Relaxed structures: Sn2GeS3Se3

One point defect at a time was put into Sn2GeS3Se3: S-on-Ge antisite; Ge-on-Sn antisite (site 2 of 2); Sn interstitial. The perfect cell has 36 atoms. Its lattice was held, and the atoms relaxed.

Sn2GeS3Se3 (P3m1), relaxed in r2SCAN+D3(BJ) (our DFT code):
{"group": "P3m1", "cell": {"a": 3.666, "c": 18.177}, "sites": [["Ge", "1a", 0, 0, 0.6694], ["S", "1c", "2/3", "1/3", 0.0797], ["S", "1c", "2/3", "1/3", 0.4202], ["S", "1c", "2/3", "1/3", 0.7426], ["Se", "1b", "1/3", "2/3", 0.2505], ["Se", "1b", "1/3", "2/3", 0.5895], ["Se", "1b", "1/3", "2/3", 0.9099], ["Sn", "1a", 0, 0, 0.3393], ["Sn", "1a", 0, 0, 0.9988]]}

Sn2GeS3Se3 (P3m1), relaxed in rVV10 (our DFT code):
{"group": "P3m1", "cell": {"a": 3.763, "c": 17.755}, "sites": [["Ge", "1a", 0, 0, 0.33], ["S", "1c", "2/3", "1/3", 0.2531], ["S", "1c", "2/3", "1/3", 0.5753], ["S", "1c", "2/3", "1/3", 0.9182], ["Se", "1b", "1/3", "2/3", 0.0952], ["Se", "1b", "1/3", "2/3", 0.4139], ["Se", "1b", "1/3", "2/3", 0.7522], ["Sn", "1a", 0, 0, 0.0025], ["Sn", "1a", 0, 0, 0.6596]]}

Sn2GeS3Se3 (P3m1), relaxed in optB88-vdW (CP2K):
{"group": "P3m1", "cell": {"a": 3.767, "c": 17.817}, "sites": [["Ge", "1a", 0, 0, 0.6698], ["S", "1c", "2/3", "1/3", 0.0812], ["S", "1c", "2/3", "1/3", 0.4245], ["S", "1c", "2/3", "1/3", 0.7464], ["Se", "1b", "1/3", "2/3", 0.2487], ["Se", "1b", "1/3", "2/3", 0.5864], ["Se", "1b", "1/3", "2/3", 0.9054], ["Sn", "1a", 0, 0, 0.3405], ["Sn", "1a", 0, 0, 0.9972]]}

A neutral S-on-Ge antisite in Sn2GeS3Se3 (P3m1), 36-atom cell, relaxed in r2SCAN+D3(BJ) (our DFT code):
{"group": "P3m1", "cell": {"a": 7.332, "c": 18.177}, "sites": [["Ge", "3d", 0.5066, 0.0132, 0.6732], ["S", "1a", 0, 0, 0.6585], ["S", "1b", "1/3", "2/3", 0.0799], ["S", "1b", "1/3", "2/3", 0.4211], ["S", "1b", "1/3", "2/3", 0.7405], ["S", "3d", 0.3328, 0.1664, 0.0801], ["S", "3d", 0.3333, 0.1666, 0.4203], ["S", "3d", 0.3472, 0.1736, 0.7429], ["Se", "1c", "2/3", "1/3", 0.2505], ["Se", "1c", "2/3", "1/3", 0.5878], ["Se", "1c", "2/3", "1/3", 0.9105], ["Se", "3d", 0.1652, 0.3304, 0.5883], ["Se", "3d", 0.1667, 0.3334, 0.9101], ["Se", "3d", 0.167, 0.3339, 0.2508], ["Sn", "1a", 0, 0, 0.3394], ["Sn", "1a", 0, 0, 0.9988], ["Sn", "3d", 0.5001, 0.0001, 0.9991], ["Sn", "3d", 0.5003, 0.0005, 0.3395]]}

A neutral S-on-Ge antisite in Sn2GeS3Se3 (P3m1), 36-atom cell, relaxed in rVV10 (our DFT code):
{"group": "P3m1", "cell": {"a": 7.527, "c": 17.755}, "sites": [["Ge", "3d", 0.5088, 0.0176, 0.6755], ["S", "1a", 0, 0, 0.6515], ["S", "1b", "1/3", "2/3", 0.0825], ["S", "1b", "1/3", "2/3", 0.4268], ["S", "1b", "1/3", "2/3", 0.7442], ["S", "3d", 0.3323, 0.1662, 0.083], ["S", "3d", 0.3331, 0.1666, 0.4248], ["S", "3d", 0.3465, 0.1733, 0.747], ["Se", "1c", "2/3", "1/3", 0.2476], ["Se", "1c", "2/3", "1/3", 0.5845], ["Se", "1c", "2/3", "1/3", 0.9062], ["Se", "3d", 0.1647, 0.3294, 0.5828], ["Se", "3d", 0.1667, 0.3334, 0.9055], ["Se", "3d", 0.1674, 0.3348, 0.2482], ["Sn", "1a", 0, 0, 0.3402], ["Sn", "1a", 0, 0, 0.9982], ["Sn", "3d", 0.5002, 0.0004, 0.9985], ["Sn", "3d", 0.5006, 0.0011, 0.3409]]}

A neutral S-on-Ge antisite in Sn2GeS3Se3 (P3m1), 36-atom cell, relaxed in optB88-vdW (CP2K):
{"group": "P3m1", "cell": {"a": 7.534, "c": 17.817}, "sites": [["Ge", "3d", 0.3192, 0.1596, 0.6735], ["S", "1b", "1/3", "2/3", 0.6575], ["S", "1c", "2/3", "1/3", 0.0817], ["S", "1c", "2/3", "1/3", 0.4262], ["S", "1c", "2/3", "1/3", 0.7443], ["S", "3d", 0.1599, 0.3198, 0.7458], ["S", "3d", 0.1668, 0.3337, 0.4247], ["S", "3d", 0.167, 0.334, 0.0821], ["Se", "1a", 0, 0, 0.2487], ["Se", "1a", 0, 0, 0.5843], ["Se", "1a", 0, 0, 0.9063], ["Se", "3d", 0.0001, 0.5001, 0.9059], ["Se", "3d", 0.0032, 0.5016, 0.5843], ["Se", "3d", 0.5006, 0.0012, 0.2492], ["Sn", "1b", "1/3", "2/3", 0.3404], ["Sn", "1b", "1/3", "2/3", 0.9977], ["Sn", "3d", 0.3323, 0.1662, 0.341], ["Sn", "3d", 0.3331, 0.1665, 0.9979]]}

A neutral Ge-on-Sn antisite (site 2 of 2) in Sn2GeS3Se3 (P3m1), 36-atom cell, relaxed in r2SCAN+D3(BJ) (our DFT code):
{"group": "P3m1", "cell": {"a": 7.332, "c": 18.177}, "sites": [["Ge", "1a", 0, 0, 0.3378], ["Ge", "1a", 0, 0, 0.6684], ["Ge", "3d", 0.0003, 0.5002, 0.6684], ["S", "1b", "1/3", "2/3", 0.0808], ["S", "1b", "1/3", "2/3", 0.4206], ["S", "1b", "1/3", "2/3", 0.7418], ["S", "3d", 0.317, 0.1585, 0.4175], ["S", "3d", 0.3334, 0.1667, 0.0805], ["S", "3d", 0.3336, 0.1668, 0.7415], ["Se", "1c", "2/3", "1/3", 0.2517], ["Se", "1c", "2/3", "1/3", 0.588], ["Se", "1c", "2/3", "1/3", 0.9107], ["Se", "3d", 0.1607, 0.3214, 0.2534], ["Se", "3d", 0.1667, 0.3335, 0.9108], ["Se", "3d", 0.1667, 0.3335, 0.5885], ["Sn", "1a", 0, 0, 0.9996], ["Sn", "3d", 0.0002, 0.5001, 0.3401], ["Sn", "3d", 0.5, 0.0001, 0.9996]]}

A neutral Ge-on-Sn antisite (site 2 of 2) in Sn2GeS3Se3 (P3m1), 36-atom cell, relaxed in rVV10 (our DFT code):
{"group": "P3m1", "cell": {"a": 7.527, "c": 17.755}, "sites": [["Ge", "1a", 0, 0, 0.3392], ["Ge", "1a", 0, 0, 0.6683], ["Ge", "3d", 0.0004, 0.5002, 0.6684], ["S", "1b", "1/3", "2/3", 0.0834], ["S", "1b", "1/3", "2/3", 0.4253], ["S", "1b", "1/3", "2/3", 0.7456], ["S", "3d", 0.3185, 0.1593, 0.4226], ["S", "3d", 0.3336, 0.1668, 0.0828], ["S", "3d", 0.3338, 0.1669, 0.7453], ["Se", "1c", "2/3", "1/3", 0.2492], ["Se", "1c", "2/3", "1/3", 0.5836], ["Se", "1c", "2/3", "1/3", 0.9057], ["Se", "3d", 0.1608, 0.3217, 0.2509], ["Se", "3d", 0.1667, 0.3335, 0.9058], ["Se", "3d", 0.167, 0.3339, 0.5847], ["Sn", "1a", 0, 0, 0.9985], ["Sn", "3d", 0, 0.5, 0.3415], ["Sn", "3d", 0.5, 0.0001, 0.9986]]}

A neutral Ge-on-Sn antisite (site 2 of 2) in Sn2GeS3Se3 (P3m1), 36-atom cell, relaxed in optB88-vdW (CP2K):
{"group": "P3m1", "cell": {"a": 7.534, "c": 17.817}, "sites": [["Ge", "1a", 0, 0, 0.3395], ["Ge", "1a", 0, 0, 0.6681], ["Ge", "3d", 0.0005, 0.5002, 0.6682], ["S", "1b", "1/3", "2/3", 0.0828], ["S", "1b", "1/3", "2/3", 0.4251], ["S", "1b", "1/3", "2/3", 0.7451], ["S", "3d", 0.318, 0.159, 0.4223], ["S", "3d", 0.3335, 0.1668, 0.0822], ["S", "3d", 0.3337, 0.1669, 0.7447], ["Se", "1c", "2/3", "1/3", 0.2502], ["Se", "1c", "2/3", "1/3", 0.584], ["Se", "1c", "2/3", "1/3", 0.9063], ["Se", "3d", 0.1609, 0.3218, 0.2517], ["Se", "3d", 0.1667, 0.3335, 0.9064], ["Se", "3d", 0.1669, 0.3338, 0.5849], ["Sn", "1a", 0, 0, 0.9982], ["Sn", "3d", 0.0001, 0.5, 0.3416], ["Sn", "3d", 0.5001, 0.0001, 0.9983]]}

A neutral Sn interstitial in Sn2GeS3Se3 (P3m1), 36-atom cell, relaxed in r2SCAN+D3(BJ) (our DFT code):
{"group": "P3m1", "cell": {"a": 7.332, "c": 18.177}, "sites": [["Ge", "1b", "1/3", "2/3", 0.6452], ["Ge", "3d", 0.3402, 0.1701, 0.6658], ["S", "1c", "2/3", "1/3", 0.097], ["S", "1c", "2/3", "1/3", 0.4241], ["S", "1c", "2/3", "1/3", 0.7409], ["S", "3d", 0.158, 0.316, 0.7431], ["S", "3d", 0.1663, 0.3326, 0.425], ["S", "3d", 0.1674, 0.3348, 0.0977], ["Se", "1a", 0, 0, 0.2553], ["Se", "1a", 0, 0, 0.5886], ["Se", "1a", 0, 0, 0.9269], ["Se", "3d", 0.0004, 0.5002, 0.2554], ["Se", "3d", 0.5049, 0.0098, 0.9255], ["Se", "3d", 0.5052, 0.0104, 0.5816], ["Sn", "1b", "1/3", "2/3", 0.0167], ["Sn", "1b", "1/3", "2/3", 0.3445], ["Sn", "1b", "1/3", "2/3", 0.8181], ["Sn", "3d", 0.3285, 0.1643, 0.0182], ["Sn", "3d", 0.3332, 0.1666, 0.344]]}

A neutral Sn interstitial in Sn2GeS3Se3 (P3m1), 36-atom cell, relaxed in rVV10 (our DFT code):
{"group": "P3m1", "cell": {"a": 7.527, "c": 17.755}, "sites": [["Ge", "1b", "1/3", "2/3", 0.6368], ["Ge", "3d", 0.3381, 0.169, 0.6667], ["S", "1c", "2/3", "1/3", 0.1002], ["S", "1c", "2/3", "1/3", 0.4273], ["S", "1c", "2/3", "1/3", 0.7459], ["S", "3d", 0.15, 0.3, 0.7512], ["S", "3d", 0.1659, 0.3318, 0.4288], ["S", "3d", 0.1672, 0.3345, 0.1019], ["Se", "1a", 0, 0, 0.2514], ["Se", "1a", 0, 0, 0.5838], ["Se", "1a", 0, 0, 0.9232], ["Se", "3d", 0.0006, 0.5003, 0.2517], ["Se", "3d", 0.505, 0.0101, 0.9219], ["Se", "3d", 0.5061, 0.0122, 0.5766], ["Sn", "1b", "1/3", "2/3", 0.0177], ["Sn", "1b", "1/3", "2/3", 0.345], ["Sn", "1b", "1/3", "2/3", 0.8108], ["Sn", "3d", 0.3273, 0.1637, 0.0186], ["Sn", "3d", 0.333, 0.1665, 0.3439]]}

A neutral Sn interstitial in Sn2GeS3Se3 (P3m1), 36-atom cell, relaxed in optB88-vdW (CP2K):
{"group": "P3m1", "cell": {"a": 7.534, "c": 17.817}, "sites": [["Ge", "1b", "1/3", "2/3", 0.6355], ["Ge", "3d", 0.3361, 0.1681, 0.6669], ["S", "1c", "2/3", "1/3", 0.1004], ["S", "1c", "2/3", "1/3", 0.4267], ["S", "1c", "2/3", "1/3", 0.7454], ["S", "3d", 0.145, 0.29, 0.7532], ["S", "3d", 0.1659, 0.3317, 0.4281], ["S", "3d", 0.1673, 0.3346, 0.1013], ["Se", "1a", 0, 0, 0.2521], ["Se", "1a", 0, 0, 0.5832], ["Se", "1a", 0, 0, 0.9248], ["Se", "3d", 0.0003, 0.5001, 0.2523], ["Se", "3d", 0.5042, 0.0085, 0.9235], ["Se", "3d", 0.5056, 0.0113, 0.5771], ["Sn", "1b", "1/3", "2/3", 0.0167], ["Sn", "1b", "1/3", "2/3", 0.3446], ["Sn", "1b", "1/3", "2/3", 0.8024], ["Sn", "3d", 0.3282, 0.1641, 0.0185], ["Sn", "3d", 0.3331, 0.1666, 0.3437]]}
